Relaxed structures: HfZrCS

One point defect at a time was put into HfZrCS: Zr vacancy; Hf vacancy; S interstitial. The perfect cell has 28 atoms. Its lattice was held, and the atoms relaxed.

A neutral Zr vacancy in HfZrCS (R3m), 28-atom cell, relaxed in r2SCAN:
{"group": "R3", "cell": {"a": 8.962, "c": 18.329}, "sites": [["C", "3a", 0, 0, 0.823], ["C", "9b", 0.0426, 0.8041, 0.4912], ["C", "9b", 0.1344, 0.417, 0.8213], ["Hf", "3a", 0, 0, 0.427], ["Hf", "9b", 0.0503, 0.8183, 0.0977], ["Hf", "9b", 0.1479, 0.4274, 0.4271], ["S", "3a", 0, 0, 0.998], ["S", "9b", 0.0478, 0.808, 0.6626], ["S", "9b", 0.1415, 0.427, 0.9997], ["Zr", "9b", 0.0528, 0.8142, 0.8966], ["Zr", "9b", 0.1383, 0.4284, 0.2298]]}

A neutral Zr vacancy in HfZrCS (R3m), 28-atom cell, relaxed in PBEsol:
{"group": "R3", "cell": {"a": 8.867, "c": 18.181}, "sites": [["C", "3a", 0, 0, 0.8241], ["C", "9b", 0.0435, 0.8052, 0.4921], ["C", "9b", 0.1349, 0.4178, 0.8223], ["Hf", "3a", 0, 0, 0.4267], ["Hf", "9b", 0.0498, 0.8175, 0.097], ["Hf", "9b", 0.1478, 0.4276, 0.4264], ["S", "3a", 0, 0, 0.9973], ["S", "9b", 0.0485, 0.8085, 0.6622], ["S", "9b", 0.1424, 0.4278, 0.999], ["Zr", "9b", 0.0524, 0.8132, 0.8968], ["Zr", "9b", 0.1388, 0.4274, 0.2301]]}

A neutral Hf vacancy in HfZrCS (R3m), 28-atom cell, relaxed in r2SCAN:
{"group": "R3", "cell": {"a": 8.962, "c": 18.329}, "sites": [["C", "3a", 0, 0, 0.8233], ["C", "9b", 0.0486, 0.7987, 0.4944], ["C", "9b", 0.1399, 0.4283, 0.8226], ["Hf", "9b", 0.0492, 0.8054, 0.0957], ["Hf", "9b", 0.144, 0.4233, 0.4286], ["S", "3a", 0, 0, 0.9975], ["S", "9b", 0.0473, 0.8092, 0.6642], ["S", "9b", 0.1393, 0.4283, 0.9944], ["Zr", "3a", 0, 0, 0.231], ["Zr", "9b", 0.0556, 0.8178, 0.8978], ["Zr", "9b", 0.1475, 0.4359, 0.2278]]}

A neutral Hf vacancy in HfZrCS (R3m), 28-atom cell, relaxed in PBEsol:
{"group": "R3", "cell": {"a": 8.867, "c": 18.181}, "sites": [["C", "3a", 0, 0, 0.8242], ["C", "9b", 0.0486, 0.8005, 0.4946], ["C", "9b", 0.1402, 0.4283, 0.8235], ["Hf", "9b", 0.0491, 0.8056, 0.0951], ["Hf", "9b", 0.1439, 0.424, 0.428], ["S", "3a", 0, 0, 0.9972], ["S", "9b", 0.0476, 0.8096, 0.6635], ["S", "9b", 0.1404, 0.4298, 0.9945], ["Zr", "3a", 0, 0, 0.2308], ["Zr", "9b", 0.0551, 0.8172, 0.898], ["Zr", "9b", 0.1466, 0.4345, 0.2283]]}

A neutral S interstitial in HfZrCS (R3m), 28-atom cell, relaxed in r2SCAN:
{"group": "R3", "cell": {"a": 8.962, "c": 18.329}, "sites": [["C", "3a", 0, 0, 0.2539], ["C", "9b", 0.047, 0.8103, 0.9171], ["C", "9b", 0.1418, 0.4283, 0.2507], ["Hf", "3a", 0, 0, 0.8552], ["Hf", "9b", 0.05, 0.8128, 0.524], ["Hf", "9b", 0.1425, 0.4247, 0.8535], ["S", "3a", 0, 0, 0.1048], ["S", "3a", 0, 0, 0.4255], ["S", "9b", 0.0403, 0.6087, 0.7511], ["S", "9b", 0.1382, 0.4326, 0.4236], ["Zr", "3a", 0, 0, 0.6577], ["Zr", "9b", 0.0598, 0.824, 0.3202], ["Zr", "9b", 0.1475, 0.4325, 0.6602]]}

A neutral S interstitial in HfZrCS (R3m), 28-atom cell, relaxed in PBEsol:
{"group": "R3", "cell": {"a": 8.867, "c": 18.181}, "sites": [["C", "3a", 0, 0, 0.2526], ["C", "9b", 0.0475, 0.8104, 0.9184], ["C", "9b", 0.1421, 0.4274, 0.2518], ["Hf", "3a", 0, 0, 0.8546], ["Hf", "9b", 0.0511, 0.8138, 0.524], ["Hf", "9b", 0.1429, 0.4256, 0.8523], ["S", "3a", 0, 0, 0.0987], ["S", "3a", 0, 0, 0.4244], ["S", "9b", 0.0412, 0.6085, 0.7529], ["S", "9b", 0.1396, 0.4319, 0.4232], ["Zr", "3a", 0, 0, 0.6582], ["Zr", "9b", 0.0583, 0.8229, 0.3206], ["Zr", "9b", 0.1464, 0.4314, 0.6603]]}
